Relaxed structures: ZrNbMoIr

The amount of Sn in ZrNbMoIr was varied, by putting it in place of one Nb atom in cells of 32 and 16 atoms. In each cell the atoms and the lattice relaxed.

ZrNbMoIr (F-43m), relaxed in PBEsol (our DFT code):
{"group": "F-43m", "cell": {"a": 6.436}, "sites": [["Ir", "4d", 0.25, 0.25, 0.75], ["Mo", "4c", 0.25, 0.25, 0.25], ["Nb", "4b", 0, 0, 0.5], ["Zr", "4a", 0, 0, 0]]}

ZrNbMoIr (F-43m), relaxed in vdW-DF3-opt2 (Quantum ESPRESSO):
{"group": "F-43m", "cell": {"a": 6.467}, "sites": [["Ir", "4d", 0.25, 0.25, 0.75], ["Mo", "4c", 0.25, 0.25, 0.25], ["Nb", "4b", 0, 0, 0.5], ["Zr", "4a", 0, 0, 0]]}

ZrNbMoIr (F-43m), relaxed in r2SCAN+SOC (our DFT code):
{"group": "F-43m", "cell": {"a": 6.487}, "sites": [["Ir", "4d", 0.25, 0.25, 0.75], ["Mo", "4c", 0.25, 0.25, 0.25], ["Nb", "4b", 0, 0, 0.5], ["Zr", "4a", 0, 0, 0]]}

ZrNbMoIr (F-43m), relaxed in HSE06 (our DFT code):
{"group": "F-43m", "cell": {"a": 6.459}, "sites": [["Ir", "4d", 0.25, 0.25, 0.75], ["Mo", "4c", 0.25, 0.25, 0.25], ["Nb", "4b", 0, 0, 0.5], ["Zr", "4a", 0, 0, 0]]}

ZrNbMoIr (F-43m), relaxed in optB88-vdW (CP2K):
{"group": "F-43m", "cell": {"a": 6.504}, "sites": [["Ir", "4d", 0.25, 0.25, 0.75], ["Mo", "4c", 0.25, 0.25, 0.25], ["Nb", "4b", 0, 0, 0.5], ["Zr", "4a", 0, 0, 0]]}

Sn substituting for Nb in ZrNbMoIr (F-43m), 12.5% Sn, relaxed in r2SCAN (our DFT code):
{"group": "F-43m", "cell": {"a": 12.99}, "sites": [["Ir", "16e", 0.123, 0.123, 0.877], ["Ir", "16e", 0.1254, 0.1254, 0.3746], ["Mo", "16e", 0.1229, 0.1229, 0.6229], ["Mo", "16e", 0.1256, 0.1256, 0.1256], ["Nb", "4c", 0.25, 0.25, 0.25], ["Nb", "24f", 0, 0, 0.2519], ["Sn", "4d", 0.25, 0.25, 0.75], ["Zr", "4a", 0, 0, 0], ["Zr", "4b", 0, 0, 0.5], ["Zr", "24g", 0.0014, 0.25, 0.75]]}

Sn substituting for Nb in ZrNbMoIr (F-43m), 12.5% Sn, relaxed in PBEsol (our DFT code):
{"group": "F-43m", "cell": {"a": 12.891}, "sites": [["Ir", "16e", 0.1232, 0.1232, 0.8768], ["Ir", "16e", 0.1254, 0.1254, 0.3746], ["Mo", "16e", 0.1229, 0.1229, 0.6229], ["Mo", "16e", 0.1255, 0.1255, 0.1255], ["Nb", "4c", 0.25, 0.25, 0.25], ["Nb", "24f", 0, 0, 0.2519], ["Sn", "4d", 0.25, 0.25, 0.75], ["Zr", "4a", 0, 0, 0], ["Zr", "4b", 0, 0, 0.5], ["Zr", "24g", 0.0011, 0.25, 0.75]]}

Sn substituting for Nb in ZrNbMoIr (F-43m), 12.5% Sn, relaxed in vdW-DF3-opt2 (Quantum ESPRESSO):
{"group": "F-43m", "cell": {"a": 12.953}, "sites": [["Ir", "16e", 0.123, 0.123, 0.877], ["Ir", "16e", 0.1254, 0.1254, 0.3746], ["Mo", "16e", 0.1229, 0.1229, 0.6229], ["Mo", "16e", 0.1255, 0.1255, 0.1255], ["Nb", "4c", 0.25, 0.25, 0.25], ["Nb", "24f", 0, 0, 0.2519], ["Sn", "4d", 0.25, 0.25, 0.75], ["Zr", "4a", 0, 0, 0], ["Zr", "4b", 0, 0, 0.5], ["Zr", "24g", 0.0011, 0.25, 0.75]]}

Sn substituting for Nb in ZrNbMoIr (F-43m), 12.5% Sn, relaxed in r2SCAN+SOC (our DFT code):
{"group": "F-43m", "cell": {"a": 12.992}, "sites": [["Ir", "16e", 0.1229, 0.1229, 0.8771], ["Ir", "16e", 0.1253, 0.1253, 0.3747], ["Mo", "16e", 0.1229, 0.1229, 0.6229], ["Mo", "16e", 0.1256, 0.1256, 0.1256], ["Nb", "4c", 0.25, 0.25, 0.25], ["Nb", "24f", 0, 0, 0.2519], ["Sn", "4d", 0.25, 0.25, 0.75], ["Zr", "4a", 0, 0, 0], ["Zr", "4b", 0, 0, 0.5], ["Zr", "24g", 0.0014, 0.25, 0.75]]}

Sn substituting for Nb in ZrNbMoIr (F-43m), 12.5% Sn, relaxed in HSE06 (our DFT code):
{"group": "F-43m", "cell": {"a": 12.939}, "sites": [["Ir", "16e", 0.1227, 0.1227, 0.8773], ["Ir", "16e", 0.1253, 0.1253, 0.3747], ["Mo", "16e", 0.1228, 0.1228, 0.6228], ["Mo", "16e", 0.1258, 0.1258, 0.1258], ["Nb", "4c", 0.25, 0.25, 0.25], ["Nb", "24f", 0, 0, 0.252], ["Sn", "4d", 0.25, 0.25, 0.75], ["Zr", "4a", 0, 0, 0], ["Zr", "4b", 0, 0, 0.5], ["Zr", "24g", 0.0016, 0.25, 0.75]]}

Sn substituting for Nb in ZrNbMoIr (F-43m), 25% Sn, relaxed in r2SCAN (our DFT code):
{"group": "P-43m", "cell": {"a": 6.505}, "sites": [["Ir", "4e", 0.2467, 0.2467, 0.7533], ["Mo", "4e", 0.2467, 0.2467, 0.2467], ["Nb", "3d", 0, 0, 0.5], ["Sn", "1b", 0.5, 0.5, 0.5], ["Zr", "1a", 0, 0, 0], ["Zr", "3c", 0, 0.5, 0.5]]}

Sn substituting for Nb in ZrNbMoIr (F-43m), 25% Sn, relaxed in PBEsol (our DFT code):
{"group": "P-43m", "cell": {"a": 6.456}, "sites": [["Ir", "4e", 0.2473, 0.2473, 0.7527], ["Mo", "4e", 0.2464, 0.2464, 0.2464], ["Nb", "3d", 0, 0, 0.5], ["Sn", "1b", 0.5, 0.5, 0.5], ["Zr", "1a", 0, 0, 0], ["Zr", "3c", 0, 0.5, 0.5]]}

Sn substituting for Nb in ZrNbMoIr (F-43m), 25% Sn, relaxed in vdW-DF3-opt2 (Quantum ESPRESSO):
{"group": "P-43m", "cell": {"a": 6.487}, "sites": [["Ir", "4e", 0.2471, 0.2471, 0.7529], ["Mo", "4e", 0.2465, 0.2465, 0.2465], ["Nb", "3d", 0, 0, 0.5], ["Sn", "1b", 0.5, 0.5, 0.5], ["Zr", "1a", 0, 0, 0], ["Zr", "3c", 0, 0.5, 0.5]]}

Sn substituting for Nb in ZrNbMoIr (F-43m), 25% Sn, relaxed in r2SCAN+SOC (our DFT code):
{"group": "P-43m", "cell": {"a": 6.506}, "sites": [["Ir", "4e", 0.2466, 0.2466, 0.7534], ["Mo", "4e", 0.2467, 0.2467, 0.2467], ["Nb", "3d", 0, 0, 0.5], ["Sn", "1b", 0.5, 0.5, 0.5], ["Zr", "1a", 0, 0, 0], ["Zr", "3c", 0, 0.5, 0.5]]}

Sn substituting for Nb in ZrNbMoIr (F-43m), 25% Sn, relaxed in HSE06 (our DFT code):
{"group": "P-43m", "cell": {"a": 6.478}, "sites": [["Ir", "4e", 0.2462, 0.2462, 0.7538], ["Mo", "4e", 0.2466, 0.2466, 0.2466], ["Nb", "3d", 0, 0, 0.5], ["Sn", "1b", 0.5, 0.5, 0.5], ["Zr", "1a", 0, 0, 0], ["Zr", "3c", 0, 0.5, 0.5]]}

Sn substituting for Nb in ZrNbMoIr (F-43m), 25% Sn, relaxed in optB88-vdW (CP2K):
{"group": "P-43m", "cell": {"a": 6.532}, "sites": [["Ir", "4e", 0.2458, 0.2458, 0.7542], ["Mo", "4e", 0.2462, 0.2462, 0.2462], ["Nb", "3d", 0, 0, 0.5], ["Sn", "1b", 0.5, 0.5, 0.5], ["Zr", "1a", 0, 0, 0], ["Zr", "3c", 0, 0.5, 0.5]]}
